Relaxed structures: YBi2O4Cl

The amount of Cd in YBi2O4Cl was varied, by putting it in place of one Bi atom in cells of 32 and 16 atoms. In each cell the atoms and the lattice relaxed.

Cd substituting for Bi in YBi2O4Cl (P4/mmm), 12.5% Cd, relaxed in r2SCAN (VASP):
{"group": "I4mm", "cell": {"a": 7.748, "c": 17.757}, "sites": [["Bi", "2a", 0, 0, 0.1083], ["Bi", "2a", 0, 0, 0.3879], ["Bi", "2a", 0, 0, 0.8906], ["Bi", "4b", 0, 0.5, 0.1118], ["Bi", "4b", 0, 0.5, 0.3884], ["Cd", "2a", 0, 0, 0.6173], ["Cl", "8c", 0.2398, 0.2398, 0.5013], ["O", "8d", 0, 0.2443, 0.1707], ["O", "8d", 0, 0.2483, 0.8283], ["O", "8d", 0, 0.2511, 0.3257], ["O", "8d", 0, 0.2624, 0.6753], ["Y", "8c", 0.2487, 0.2487, 0.7476]]}

Cd substituting for Bi in YBi2O4Cl (P4/mmm), 12.5% Cd, relaxed in PBEsol (VASP):
{"group": "I4mm", "cell": {"a": 7.704, "c": 17.527}, "sites": [["Bi", "2a", 0, 0, 0.1062], ["Bi", "2a", 0, 0, 0.3905], ["Bi", "2a", 0, 0, 0.8926], ["Bi", "4b", 0, 0.5, 0.1094], ["Bi", "4b", 0, 0.5, 0.3907], ["Cd", "2a", 0, 0, 0.6176], ["Cl", "8c", 0.2432, 0.2432, 0.5001], ["O", "8d", 0, 0.2446, 0.1703], ["O", "8d", 0, 0.2487, 0.8286], ["O", "8d", 0, 0.2507, 0.3266], ["O", "8d", 0, 0.2621, 0.6748], ["Y", "8c", 0.2491, 0.2491, 0.7479]]}

Cd substituting for Bi in YBi2O4Cl (P4/mmm), 25% Cd, spin-polarized, relaxed in r2SCAN (VASP) (doubtful):
{"group": "I4mm", "cell": {"a": 5.484, "c": 17.665}, "sites": [["Bi", "2a", 0, 0, 0.3614], ["Bi", "2a", 0, 0, 0.6409], ["Bi", "2a", 0, 0, 0.8603], ["Cd", "2a", 0, 0, 0.1312], ["Cl", "4b", 0, 0.5, 0.249], ["O", "8c", 0.2427, 0.2427, 0.5775], ["O", "8c", 0.2497, 0.2497, 0.9232], ["Y", "4b", 0, 0.5, 0.0027]]}

Cd substituting for Bi in YBi2O4Cl (P4/mmm), 25% Cd, spin-polarized, relaxed in PBEsol (VASP):
{"group": "I4mm", "cell": {"a": 5.449, "c": 17.486}, "sites": [["Bi", "2a", 0, 0, 0.3588], ["Bi", "2a", 0, 0, 0.645], ["Bi", "2a", 0, 0, 0.8584], ["Cd", "2a", 0, 0, 0.128], ["Cl", "4b", 0, 0.5, 0.2515], ["O", "8c", 0.2419, 0.2419, 0.5781], ["O", "8c", 0.2496, 0.2496, 0.9229], ["Y", "4b", 0, 0.5, 0.0016]]}
